Relaxed structures: GaAlS3

Films of GaAlS3 with (001) faces were cut to different thicknesses. Each has the bulk's composition, and bare surfaces. Indices refer to the conventional cell of the ordered crystal (C2/m). The in-plane lattice was held at the bulk's, and all atoms relaxed.

The (001) surface of GaAlS3 (C2/m), 6.9 Å film, relaxed in PBE (GPAW):
10
Lattice="7.9752 -0.0003 0 -0.8384 3.5598 0 0 0 18.3695" pbc="T T F"
S 0.361 1.964 6.439
S 4.365 2.907 6.399
Ga 1.805 0.425 7.213
Al 5.022 1.183 7.733
S 3.095 0.729 9.102
S 5.573 3.191 9.268
Al 3.645 2.737 10.637
Ga 6.862 3.495 11.157
S 0.332 1.957 11.931
S 4.302 1.013 11.97

The (001) surface of GaAlS3 (C2/m), 13.8 Å film, relaxed in PBE (GPAW):
20
Lattice="7.9752 -0.0003 0 -0.8384 3.5598 0 0 0 25.2525" pbc="T T F"
S 4.606 2.963 6.327
S -0.149 1.843 6.888
Al 5.414 1.275 7.599
Ga 1.261 0.297 7.773
S 3.213 0.757 8.835
S 5.343 3.137 9.509
Al 3.101 2.609 10.478
S 0.68 2.039 10.676
Ga 6.933 3.512 11.185
S 4.025 0.948 11.899
S 6.173 3.332 13.353
Ga 3.265 0.769 14.067
S 1.543 2.242 14.577
Al 7.097 1.672 14.774
S 4.855 1.143 15.744
S 6.985 3.524 16.417
Ga 1.8 0.424 17.479
Al 4.785 3.006 17.654
S 2.372 2.437 18.364
S 5.592 1.317 18.925

The (001) surface of GaAlS3 (C2/m), 20.6 Å film, relaxed in PBE (GPAW):
30
Lattice="7.9752 -0.0003 0 -0.8384 3.5598 0 0 0 32.1354" pbc="T T F"
S 4.639 2.971 6.34
S -0.12 1.85 6.897
Al 5.457 1.285 7.607
Ga 1.28 0.302 7.8
S 3.243 0.764 8.842
S 5.378 3.145 9.523
Al 3.133 2.616 10.48
S 0.701 2.044 10.652
Ga 6.963 3.519 11.21
S 4.08 0.961 11.906
S 6.185 3.335 13.382
Ga 3.16 0.744 14.002
S 1.446 2.219 14.304
Al 7.122 1.677 14.81
S 4.823 1.136 15.647
S 6.906 3.505 16.488
Al 4.607 2.964 17.326
S 2.308 2.422 17.831
Ga 1.432 0.337 18.133
S 5.544 1.306 18.753
S 0.512 0.121 20.229
Ga 4.766 1.122 20.925
S 3.053 2.598 21.484
Al 0.621 2.025 21.655
S 6.351 1.496 22.613
S 1.349 0.318 23.294
Ga 3.312 0.78 24.336
Al 6.272 3.356 24.528
S 3.873 2.791 25.239
S 7.09 1.67 25.795
